Relaxed structures from a DFT study of interstitial Al in HfSiO4 (I41/amd)

They can include metastable forms and reference structures, such as a clean host or a free molecule. Learned potentials proposed many of the starting structures, and made any amorphous part.

A periodic cell (AlHf16O64Si16, charge -3), relaxed in DD-RSH-CAM:
97
Lattice="6.5812 -6.5812 5.9708 6.5812 6.5812 5.9708 -6.5812 -6.5812 5.9708" pbc="T T T"
O -1.18 -1.603 2.668
O 1.23 -1.635 2.674
Si 0.021 -1.644 3.739
Hf 3.157 1.605 3.754
O 3.29 -2.879 4.178
O 3.331 -0.465 4.178
O 0.011 -2.848 4.792
O 0.021 -0.445 4.829
Hf 0.012 -4.977 5.212
Si 3.316 -1.678 5.241
O -2.097 -5.257 5.424
O -4.399 -4.865 5.649
O 2.131 -4.928 5.63
O 4.538 1.629 5.642
O 4.544 -4.948 5.686
O 2.11 1.635 5.668
O 4.491 -1.695 6.337
O 2.095 -1.644 6.3
Si 3.304 -4.952 6.728
Hf 0.028 -1.582 6.727
Hf 6.632 -1.624 6.714
Si 3.344 1.623 6.717
Hf 6.62 5.012 6.732
Si -3.127 -4.909 6.764
O 0.066 -6.204 6.891
O -0.013 -3.689 7.067
O 6.638 2.901 7.148
O 6.618 -6.116 7.17
O 6.571 -3.724 7.154
O 6.643 0.482 7.215
O -3.307 -6.209 7.799
O 3.216 -6.159 7.801
Si -1.51 -3.764 7.8
O 3.28 -3.751 7.805
O 3.325 0.414 7.781
O 3.378 2.829 7.774
Hf 3.278 -8.274 8.208
Hf -3.229 -8.249 8.215
Si 6.56 -4.926 8.236
Hf 3.304 -1.68 8.208
Si 6.647 1.699 8.237
O 1.292 -8.528 8.588
O -1.235 -8.44 8.601
Al 0.126 -5.826 8.552
O 1.225 -1.667 8.636
O 5.376 -1.675 8.629
O 7.808 -1.676 8.608
O -1.128 -1.149 8.734
O -1.289 -4.804 9.171
O 5.328 -4.93 9.274
O 5.419 1.704 9.25
O 7.845 1.696 9.304
O 7.68 -5.044 9.398
O 1.231 -4.863 9.485
Si 0.044 -7.939 9.598
Hf 3.246 -4.945 9.745
Si 6.613 -1.678 9.661
Si 0.052 -1.497 9.742
Hf 3.338 1.608 9.72
Hf 9.926 1.615 9.731
O 3.403 -9.447 10.138
O 3.231 -7.039 10.106
O 3.319 -2.887 10.14
O 3.221 -0.509 10.067
O 9.953 -2.88 10.179
O 9.871 -0.445 10.166
O 6.633 -0.464 10.683
O 0.063 -9.288 10.763
O 6.598 -2.878 10.754
O -0.044 -2.743 10.785
O 0.176 -0.34 10.861
O -0.058 -6.975 11.027
Hf 0.102 -11.363 11.206
Si 3.316 -8.23 11.192
Hf 6.564 -4.95 11.224
Si 3.298 -1.664 11.188
Si 9.915 -1.652 11.212
Hf 0.061 -4.863 11.289
O 4.505 -4.986 11.632
O 2.115 -4.941 11.72
O 4.552 -8.107 12.215
O 4.525 -1.657 12.223
O 2.148 -8.255 12.285
O 2.114 -1.697 12.279
O 8.696 -1.701 12.254
O 11.111 -1.6 12.292
Hf 6.607 -1.681 12.645
Si 3.336 -4.972 12.75
O 6.669 -6.097 13.106
O 6.568 -3.759 13.062
O 3.352 -6.153 13.823
O 3.337 -3.75 13.788
O 2.731 -10.43 13.952
Hf 3.405 -8.337 14.216
Si 6.616 -4.901 14.198
O 5.433 -4.878 15.293
O 7.832 -4.901 15.252

A periodic cell (AlHf16O64Si16, charge +2, atomic moments summing to 0.6 μB), relaxed in r2SCAN:
97
Lattice="6.5812 -6.5812 5.9708 6.5812 6.5812 5.9708 -6.5812 -6.5812 5.9708" pbc="T T T"
O -1.168 -1.682 2.619
O 1.268 -1.418 2.594
Si 0.048 -1.597 3.707
Hf 3.395 1.592 3.682
O 3.325 -2.901 4.187
O 3.374 -0.473 4.223
O 0.088 -2.847 4.747
O 0.025 -0.401 4.809
Hf 0.013 -4.939 5.2
Si 3.322 -1.686 5.282
O -2.084 -4.895 5.513
O 2.074 1.609 5.526
O 4.493 -4.966 5.641
O 4.542 1.642 5.61
O 2.075 -4.949 5.657
O -4.603 -5.061 5.991
Si -3.249 -4.141 6.346
O 2.092 -1.693 6.333
O 4.536 -1.697 6.346
Si 3.281 1.621 6.624
Si 3.284 -4.948 6.741
Hf 0.025 -1.652 6.717
Hf 6.595 -1.632 6.736
Hf 6.456 4.813 6.654
O -0.002 -6.162 7.109
O 6.543 -6.171 7.13
O -0.012 -3.728 7.098
O 6.43 -3.71 7.109
O 6.608 0.42 7.109
O 6.673 2.849 7.121
Al -4.78 -6.313 7.343
O 3.29 0.409 7.724
O 3.28 2.834 7.711
O 3.343 -6.163 7.817
O 3.315 -3.743 7.838
O -3.152 -6.292 7.916
O -3.127 -3.713 7.887
Hf 3.3 -8.227 8.203
Si 0.023 -4.945 8.18
Si 6.465 -4.873 8.204
Hf 3.3 -1.68 8.229
Si 6.641 1.62 8.187
Hf -3.095 -8.314 8.343
O 1.268 -8.198 8.61
O 7.802 -1.675 8.621
O -1.204 -1.642 8.62
O 1.229 -1.641 8.631
O -1.118 -8.297 8.652
O 5.367 -1.659 8.652
O 7.925 -5.118 8.883
O 5.402 1.641 9.217
O -1.154 -4.954 9.299
O 1.244 -4.95 9.264
O 7.822 1.608 9.297
O 5.392 -4.92 9.375
Hf 3.373 1.607 9.518
Si 0.1 -8.238 9.722
Hf 3.278 -4.964 9.744
Si 6.593 -1.67 9.712
Si 0.007 -1.636 9.695
Hf 9.866 1.611 9.721
O 3.279 -9.462 9.996
O 3.326 -7.055 10.128
O 9.854 -2.889 10.114
O 3.342 -0.402 10.086
O 9.872 -0.447 10.122
O 3.223 -2.846 10.187
O 0.1 -9.456 10.792
O 0.025 -7.024 10.785
O 0.017 -2.867 10.776
O 6.634 -2.908 10.771
O -0.045 -0.428 10.785
O 6.579 -0.449 10.786
Hf -0.077 -11.492 11.156
Si 3.306 -8.313 11.197
Hf 0.027 -4.974 11.161
Si 9.836 -1.679 11.18
Si 3.31 -1.581 11.21
Hf 6.554 -4.947 11.294
O 2.084 -4.977 11.604
O 4.512 -4.935 11.657
O 2.085 -8.182 12.292
O 4.554 -8.211 12.256
O 4.51 -1.708 12.297
O 11.059 -1.677 12.257
O 8.646 -1.639 12.271
O 2.045 -1.317 12.271
Si 3.279 -4.949 12.706
Hf 6.606 -1.641 12.681
O 6.616 -6.151 13.132
O 6.638 -3.73 13.125
O 3.31 -6.147 13.798
O 3.226 -3.721 13.768
Hf 3.312 -8.197 14.215
Si 6.626 -4.938 14.215
O 7.827 -4.955 15.325
O 5.377 -4.903 15.262

A periodic cell (AlHf16O64Si16, charge +2, atomic moments summing to 0.6 μB), relaxed in r2SCAN:
97
Lattice="6.5812 -6.5812 5.9708 6.5812 6.5812 5.9708 -6.5812 -6.5812 5.9708" pbc="T T T"
O -1.241 -1.608 2.645
O 1.179 -1.641 2.724
Hf 3.281 1.68 3.713
Si -0.06 -1.62 3.755
O 3.301 -2.834 4.23
O 3.291 -0.41 4.218
O -0.092 -2.849 4.82
O -0.027 -0.42 4.832
Hf 0.125 -4.813 5.288
Si 3.3 -1.621 5.317
O -2.045 -5.264 5.641
O -4.51 -4.873 5.615
O 4.516 -4.942 5.641
O 2.045 1.697 5.596
O 4.489 1.693 5.608
O 2.103 -4.905 5.656
O 2.039 -1.642 6.332
O 4.507 -1.609 6.415
Hf 6.609 -1.634 6.618
Si -3.31 -5 6.703
Si 3.327 -4.902 6.733
Si 3.26 1.686 6.66
Hf 6.568 4.939 6.742
Hf -0.027 -1.607 6.751
O 0.045 -6.153 7.128
O 6.583 -6.132 7.127
O -0.017 -3.715 7.136
O 6.529 -3.674 7.142
O 6.556 0.4 7.133
O 6.493 2.847 7.195
O -3.223 -3.735 7.725
O 3.207 0.473 7.718
O -3.342 -6.18 7.826
O 3.291 -6.135 7.791
O 3.308 -3.692 7.799
O 3.256 2.901 7.755
Hf 3.296 -8.193 8.191
Si -0.007 -4.945 8.218
Si 6.57 -4.911 8.201
Si 6.533 1.597 8.235
Hf 3.186 -1.592 8.259
Hf -3.373 -8.189 8.394
O 7.77 -1.662 8.537
O 1.204 -8.259 8.621
O -1.245 -8.207 8.558
O -1.244 -1.631 8.648
O 1.154 -1.627 8.614
O 5.238 -1.463 9.029
O -1.229 -4.94 9.281
O 1.204 -4.939 9.293
O 5.36 -4.906 9.291
O 7.796 -4.922 9.261
O 5.313 1.417 9.348
O 7.75 1.682 9.322
Hf 3.095 1.732 9.57
Si -0.045 -8.225 9.668
Hf 3.269 -4.966 9.668
Si 6.697 -1.708 9.708
Si -0.023 -1.636 9.732
Hf 9.863 1.646 9.71
O 3.127 -2.868 10.025
O 3.151 -0.289 9.996
O 3.355 -9.442 10.115
O 3.272 -7.016 10.085
O 9.848 -2.838 10.074
O 9.82 -0.419 10.095
Al 4.78 -0.268 10.569
O -0.057 -9.433 10.759
O -0.035 -7.011 10.752
O 0.012 -2.853 10.814
O 6.733 -2.871 10.803
O 0.002 -0.419 10.803
O 6.62 -0.41 10.782
Hf -0.025 -11.521 11.202
Si 3.302 -8.214 11.177
Hf -0.025 -4.929 11.195
Hf 6.567 -4.949 11.176
Si 9.878 -1.634 11.171
O 2.027 -4.951 11.627
O 4.496 -4.98 11.591
Si 3.249 -2.441 11.567
O 4.603 -1.521 11.921
O 2.07 -8.227 12.227
O 4.497 -8.186 12.279
O 8.669 -1.615 12.271
O 11.088 -1.632 12.255
O 2.084 -1.686 12.4
Si 3.275 -4.849 12.686
Hf 6.658 -1.67 12.727
O 6.557 -6.138 13.098
O 6.481 -3.707 13.091
O 3.255 -6.108 13.755
O 3.302 -3.7 13.887
Hf 3.303 -8.198 14.139
Si 6.482 -4.925 14.161
O 7.699 -4.866 15.232
O 5.314 -4.965 15.274

A periodic cell (AlHf16O64Si16, atomic moments summing to 0.7 μB), relaxed in r2SCAN:
97
Lattice="6.5812 -6.5812 5.9708 6.5812 6.5812 5.9708 -6.5812 -6.5812 5.9708" pbc="T T T"
O 1.098 -1.653 2.686
O -1.291 -1.61 2.667
Hf 3.287 1.663 3.701
Si -0.095 -1.634 3.752
O 3.327 -2.847 4.312
O 3.351 -0.365 4.28
O -0.104 -2.863 4.82
O -0.002 -0.44 4.834
Hf 0.122 -4.827 5.303
Si 3.314 -1.598 5.337
O -2.04 -5.235 5.624
O -4.513 -4.876 5.608
O 2.038 1.706 5.592
O 4.503 1.72 5.62
O 2.098 -4.903 5.687
O 4.527 -4.946 5.677
O 2.042 -1.636 6.349
O 4.514 -1.609 6.45
Hf 6.601 -1.631 6.631
Si 3.259 1.691 6.646
Si -3.305 -5 6.699
Hf -0.015 -1.607 6.748
Hf 6.61 4.931 6.737
Si 3.329 -4.893 6.755
O 0.046 -6.146 7.127
O 6.582 -6.133 7.115
O -0.01 -3.711 7.143
O 6.542 -3.674 7.143
O 6.56 0.394 7.139
O 6.498 2.836 7.207
O -3.217 -3.719 7.705
O 3.198 0.477 7.7
O 3.241 2.906 7.748
O -3.343 -6.169 7.824
O 3.282 -6.126 7.802
O 3.304 -3.684 7.822
Hf 3.277 -8.177 8.18
Si -0.003 -4.942 8.221
Si 6.578 -4.919 8.193
Si 6.532 1.586 8.24
Hf 3.193 -1.605 8.304
Hf -3.43 -8.261 8.39
O -1.232 -8.222 8.539
O 7.789 -1.665 8.528
O 1.199 -8.266 8.623
O -1.236 -1.629 8.637
O 1.159 -1.647 8.626
O 5.285 -1.438 8.979
O -1.221 -4.939 9.28
O 1.209 -4.931 9.287
O 5.364 -4.914 9.272
O 7.797 -4.941 9.253
O 5.286 1.397 9.328
O 7.703 1.641 9.37
Hf 3.077 1.748 9.552
Si -0.056 -8.23 9.661
Hf 3.274 -4.936 9.719
Si 6.722 -1.699 9.708
Si -0.025 -1.642 9.733
Hf 9.836 1.638 9.725
O 3.159 -0.243 9.954
O 3.337 -9.44 10.121
O 3.246 -7.023 10.062
O 3.206 -2.844 10.096
O 9.852 -2.847 10.07
O 9.814 -0.432 10.09
Al 4.805 -0.229 10.476
O -0.057 -9.431 10.765
O -0.049 -7.02 10.752
O -0.005 -2.859 10.809
O 6.751 -2.883 10.776
O -0.008 -0.409 10.78
O 6.674 -0.387 10.75
Hf -0.031 -11.519 11.204
Si 3.296 -8.198 11.169
Hf 6.546 -4.966 11.16
Hf 0.001 -4.937 11.2
Si 9.872 -1.65 11.168
O 4.531 -5.145 11.565
O 2.014 -5.038 11.608
Si 3.376 -2.513 11.743
O 4.716 -1.456 11.76
O 2.068 -8.213 12.221
O 4.505 -8.183 12.257
O 2.052 -1.689 12.345
O 8.655 -1.615 12.264
O 11.083 -1.627 12.25
Si 3.294 -4.666 12.646
Hf 6.613 -1.668 12.711
O 6.577 -6.151 13.116
O 6.447 -3.721 13.069
O 3.305 -6.069 13.722
Hf 3.309 -8.127 14.115
O 3.057 -3.775 14.073
Si 6.461 -4.925 14.156
O 7.683 -4.845 15.222
O 5.306 -4.946 15.281

A periodic cell (AlHf16O64Si16, atomic moments summing to 0.7 μB), relaxed in r2SCAN:
97
Lattice="6.5812 -6.5812 5.9708 6.5812 6.5812 5.9708 -6.5812 -6.5812 5.9708" pbc="T T T"
O -1.204 -1.702 2.669
O 1.207 -1.695 2.683
Hf 3.291 1.629 3.715
Si -0.003 -1.702 3.774
O 3.296 -0.436 4.147
O 3.287 -2.866 4.154
O -0.039 -0.446 4.812
O 0.004 -2.877 4.896
Hf -0.035 -5.075 5.045
Si 3.285 -1.649 5.213
O -2.129 -5.17 5.333
O 2.057 -4.988 5.611
O 2.101 1.636 5.632
O 4.543 1.659 5.613
O -4.423 -4.921 5.683
O 4.507 -4.862 5.729
O 4.516 -1.655 6.291
O 2.08 -1.6 6.307
Si 3.227 -4.95 6.735
Hf 6.619 -1.661 6.687
Hf -0.023 -1.614 6.694
Si 3.333 1.684 6.679
Si -3.02 -4.932 6.759
Hf 6.596 4.955 6.803
O 6.618 2.869 6.985
O -0.044 -6.175 7.06
O 6.625 -3.721 7.148
O 6.59 0.397 7.085
O 6.595 -6.159 7.184
O 0.19 -3.51 7.645
Si -0.867 -4.85 7.662
O 3.323 0.453 7.747
O -3.392 -6.212 7.797
O 3.35 -6.158 7.826
O -3.5 -3.696 7.84
O 2.991 -3.685 7.81
O 3.28 2.882 7.757
Hf 3.4 -1.523 8.132
Si 6.629 1.669 8.098
Hf 3.288 -8.258 8.202
Hf -3.292 -8.226 8.206
Si 6.61 -4.93 8.236
O -1.213 -8.231 8.596
O 1.237 -8.235 8.625
O 5.363 -1.75 8.614
O 7.786 -1.647 8.601
O -1.238 -1.476 8.629
O 1.258 -1.552 8.655
Al 1.416 -3.422 8.929
O 5.38 1.682 9.122
O 7.862 1.705 9.154
O -1.199 -5.02 9.309
O 7.785 -4.981 9.343
O 5.368 -4.89 9.284
O 1.402 -5.067 9.451
Si 0.003 -8.252 9.672
Si 6.592 -1.741 9.682
Si -0.054 -1.504 9.697
Hf 3.284 1.61 9.68
Hf 9.889 1.641 9.733
Hf 3.393 -5.149 9.853
O 3.286 -0.524 10.035
O 3.28 -9.502 10.095
O 3.042 -2.941 10.077
O 9.894 -2.863 10.133
O 3.382 -7.125 10.154
O 9.867 -0.429 10.152
O 0.207 -2.942 10.426
O 6.573 -0.547 10.748
O 0.016 -9.463 10.768
O -0.002 -7.068 10.779
O 6.616 -2.937 10.767
O -0.019 -0.437 10.877
Hf 0.041 -5.033 11.101
Si 3.302 -8.347 11.22
Hf 6.631 -4.949 11.225
Si 3.231 -1.695 11.165
Si 9.889 -1.649 11.212
Hf 0.1 -11.499 11.26
O 2.122 -5.029 11.706
O 4.551 -4.985 11.657
O 4.482 -1.728 12.198
O 4.505 -8.36 12.307
O 2.075 -8.231 12.26
O 2.039 -1.666 12.266
O 11.134 -1.684 12.262
O 8.675 -1.644 12.29
Hf 6.576 -1.617 12.668
Si 3.336 -4.968 12.759
O 6.612 -6.153 13.112
O 6.599 -3.725 13.125
O 3.352 -6.188 13.813
O 3.365 -3.723 13.785
Hf 3.261 -8.261 14.215
Si 6.577 -4.935 14.207
O 5.38 -4.956 15.306
O 7.795 -4.993 15.286
